Relaxed structures: UNi4Zn

Biaxial strain was applied to UNi4Zn in the (001) plane. Positive strain is tensile. The atoms and the rest of the lattice relaxed, so that the only stress is the imposed one.

UNi4Zn (F-43m), relaxed in LDA+SOC (our DFT code):
{"group": "F-43m", "cell": {"a": 6.702}, "sites": [["Ni", "16e", 0.1262, 0.1262, 0.6262], ["U", "4c", 0.25, 0.25, 0.25], ["Zn", "4a", 0, 0, 0]]}

UNi4Zn (F-43m), relaxed in r2SCAN-L (VASP):
{"group": "F-43m", "cell": {"a": 6.841}, "sites": [["Ni", "16e", 0.1236, 0.1236, 0.6236], ["U", "4a", 0, 0, 0], ["Zn", "4c", 0.25, 0.25, 0.25]]}

UNi4Zn (F-43m), +0.8% biaxial strain in the (001) plane, relaxed in r2SCAN (VASP):
{"group": "I-4m2", "cell": {"a": 4.84, "c": 6.728}, "sites": [["Ni", "8i", 0, 0.2475, 0.3766], ["U", "2a", 0, 0, 0], ["Zn", "2d", 0, 0.5, 0.75]]}

UNi4Zn (F-43m), +0.8% biaxial strain in the (001) plane, relaxed in PBEsol (VASP):
{"group": "I-4m2", "cell": {"a": 4.819, "c": 6.699}, "sites": [["Ni", "8i", 0, 0.2478, 0.3765], ["U", "2a", 0, 0, 0], ["Zn", "2d", 0, 0.5, 0.75]]}

UNi4Zn (F-43m), +0.8% biaxial strain in the (001) plane, relaxed in LDA+SOC (our DFT code):
{"group": "I-4m2", "cell": {"a": 4.777, "c": 6.639}, "sites": [["Ni", "8i", 0, 0.248, 0.3765], ["U", "2a", 0, 0, 0], ["Zn", "2d", 0, 0.5, 0.75]]}

UNi4Zn (F-43m), +0.8% biaxial strain in the (001) plane, relaxed in r2SCAN+SOC (our DFT code):
{"group": "I-4m2", "cell": {"a": 4.843, "c": 6.733}, "sites": [["Ni", "8i", 0, 0.2477, 0.3766], ["U", "2a", 0, 0, 0], ["Zn", "2d", 0, 0.5, 0.75]]}

UNi4Zn (F-43m), +1.6% biaxial strain in the (001) plane, relaxed in r2SCAN (VASP):
{"group": "I-4m2", "cell": {"a": 4.879, "c": 6.668}, "sites": [["Ni", "8i", 0, 0.2478, 0.3768], ["U", "2a", 0, 0, 0], ["Zn", "2d", 0, 0.5, 0.75]]}

UNi4Zn (F-43m), +1.6% biaxial strain in the (001) plane, relaxed in PBEsol (VASP):
{"group": "I-4m2", "cell": {"a": 4.857, "c": 6.639}, "sites": [["Ni", "8i", 0, 0.2482, 0.3767], ["U", "2a", 0, 0, 0], ["Zn", "2d", 0, 0.5, 0.75]]}

UNi4Zn (F-43m), +1.6% biaxial strain in the (001) plane, relaxed in LDA+SOC (our DFT code):
{"group": "I-4m2", "cell": {"a": 4.815, "c": 6.578}, "sites": [["Ni", "8i", 0, 0.2484, 0.3768], ["U", "2a", 0, 0, 0], ["Zn", "2d", 0, 0.5, 0.75]]}

UNi4Zn (F-43m), +1.6% biaxial strain in the (001) plane, relaxed in r2SCAN+SOC (our DFT code):
{"group": "I-4m2", "cell": {"a": 4.882, "c": 6.673}, "sites": [["Ni", "8i", 0, 0.248, 0.3768], ["U", "2a", 0, 0, 0], ["Zn", "2d", 0, 0.5, 0.75]]}

UNi4Zn (F-43m), +2.4% biaxial strain in the (001) plane, relaxed in r2SCAN (VASP):
{"group": "I-4m2", "cell": {"a": 4.917, "c": 6.609}, "sites": [["Ni", "8i", 0, 0.2481, 0.377], ["U", "2a", 0, 0, 0], ["Zn", "2d", 0, 0.5, 0.75]]}

UNi4Zn (F-43m), +2.4% biaxial strain in the (001) plane, relaxed in PBEsol (VASP):
{"group": "I-4m2", "cell": {"a": 4.895, "c": 6.58}, "sites": [["Ni", "8i", 0, 0.2485, 0.377], ["U", "2a", 0, 0, 0], ["Zn", "2d", 0, 0.5, 0.75]]}

UNi4Zn (F-43m), +2.4% biaxial strain in the (001) plane, relaxed in LDA+SOC (our DFT code):
{"group": "I-4m2", "cell": {"a": 4.853, "c": 6.518}, "sites": [["Ni", "8i", 0, 0.2488, 0.3772], ["U", "2a", 0, 0, 0], ["Zn", "2d", 0, 0.5, 0.75]]}

UNi4Zn (F-43m), +2.4% biaxial strain in the (001) plane, relaxed in r2SCAN+SOC (our DFT code):
{"group": "I-4m2", "cell": {"a": 4.92, "c": 6.614}, "sites": [["Ni", "8i", 0, 0.2516, 0.3729], ["U", "2d", 0, 0.5, 0.75], ["Zn", "2a", 0, 0, 0]]}

UNi4Zn (F-43m), +2.4% biaxial strain in the (001) plane, relaxed in r2SCAN-L (VASP):
{"group": "I-4m2", "cell": {"a": 4.953, "c": 6.659}, "sites": [["Ni", "8i", 0, 0.2483, 0.3772], ["U", "2a", 0, 0, 0], ["Zn", "2d", 0, 0.5, 0.75]]}

UNi4Zn (F-43m), +2.4% biaxial strain in the (001) plane, other dimensions held, relaxed in r2SCAN (VASP):
{"group": "I-4m2", "cell": {"a": 4.917, "c": 6.791}, "sites": [["Ni", "8i", 0, 0.2476, 0.3766], ["U", "2a", 0, 0, 0], ["Zn", "2d", 0, 0.5, 0.75]]}

UNi4Zn (F-43m), +2.4% biaxial strain in the (001) plane, other dimensions held, relaxed in PBEsol (VASP):
{"group": "I-4m2", "cell": {"a": 4.895, "c": 6.76}, "sites": [["Ni", "8i", 0, 0.2479, 0.3765], ["U", "2a", 0, 0, 0], ["Zn", "2d", 0, 0.5, 0.75]]}

UNi4Zn (F-43m), +2.4% biaxial strain in the (001) plane, other dimensions held, relaxed in LDA+SOC (our DFT code):
{"group": "I-4m2", "cell": {"a": 4.853, "c": 6.702}, "sites": [["Ni", "8i", 0, 0.2481, 0.3766], ["U", "2a", 0, 0, 0], ["Zn", "2d", 0, 0.5, 0.75]]}

UNi4Zn (F-43m), +2.4% biaxial strain in the (001) plane, other dimensions held, relaxed in r2SCAN+SOC (our DFT code):
{"group": "I-4m2", "cell": {"a": 4.92, "c": 6.795}, "sites": [["Ni", "8i", 0, 0.2522, 0.3734], ["U", "2d", 0, 0.5, 0.75], ["Zn", "2a", 0, 0, 0]]}
